Relaxed structures: CoNiSi4

Films of CoNiSi4 with (11-20) faces were cut to different thicknesses. Each has the bulk's composition, and bare surfaces. Indices refer to the conventional cell of the ordered crystal (R-3m). On the cubic axes of the simpler crystal in which Co and Ni aren't told apart, (11-20) is of the type {110}. The in-plane lattice was held at the bulk's, and all atoms relaxed.

The (11-20) surface of CoNiSi4 (R-3m), 3.8 Å film, relaxed in r2SCAN (VASP):
12
Lattice="6.5387 0.0002 0 -2.1705 6.1533 0 0 0 14.8844" pbc="T T F"
Co 3.269 0 6.437
Ni -1.085 3.077 6.405
Si 5.491 0.711 6.574
Si 3.205 2.326 6.574
Si 1.163 3.827 6.574
Si -1.123 5.443 6.574
Si 2.248 0.751 8.31
Si -0.038 2.366 8.311
Si 4.406 3.787 8.311
Si 2.12 5.403 8.31
Co 2.184 3.077 8.448
Ni 0 0 8.48

The (11-20) surface of CoNiSi4 (R-3m), 5.7 Å film, relaxed in r2SCAN (VASP):
18
Lattice="6.5387 0.0002 0 -2.1705 6.1533 0 0 0 16.7688" pbc="T T F"
Co 3.269 0 6.509
Si 5.477 0.719 6.467
Si 3.226 2.312 6.505
Ni -1.085 3.077 6.526
Si 1.143 3.841 6.505
Si -1.108 5.435 6.467
Ni 0 0 8.384
Si 2.217 0.757 8.384
Si 0.029 2.303 8.384
Co 2.184 3.077 8.384
Si 4.339 3.851 8.384
Si 2.151 5.397 8.384
Ni -1.085 3.077 10.242
Co 3.269 0 10.26
Si 5.477 0.719 10.302
Si 3.226 2.312 10.263
Si 1.143 3.841 10.263
Si -1.108 5.435 10.302

The (11-20) surface of CoNiSi4 (R-3m), 7.5 Å film, relaxed in r2SCAN (VASP):
24
Lattice="6.5387 0.0002 0 -2.1705 6.1533 0 0 0 18.6532" pbc="T T F"
Ni -1.085 3.077 6.446
Co 3.269 0 6.466
Si 5.506 0.693 6.495
Si 3.189 2.331 6.486
Si 1.179 3.823 6.486
Si -1.138 5.46 6.495
Si 2.227 0.767 8.332
Si 0.031 2.317 8.299
Si 4.337 3.837 8.299
Si 2.141 5.387 8.332
Co 2.184 3.077 8.44
Ni 0 0 8.497
Co 3.269 0 10.213
Ni -1.085 3.077 10.156
Si 3.226 2.31 10.321
Si 1.142 3.844 10.321
Si 5.422 0.76 10.354
Si -1.054 5.394 10.354
Ni 0 0 12.207
Si 2.265 0.746 12.167
Si -0.052 2.384 12.158
Co 2.184 3.077 12.187
Si 4.421 3.77 12.158
Si 2.103 5.408 12.167
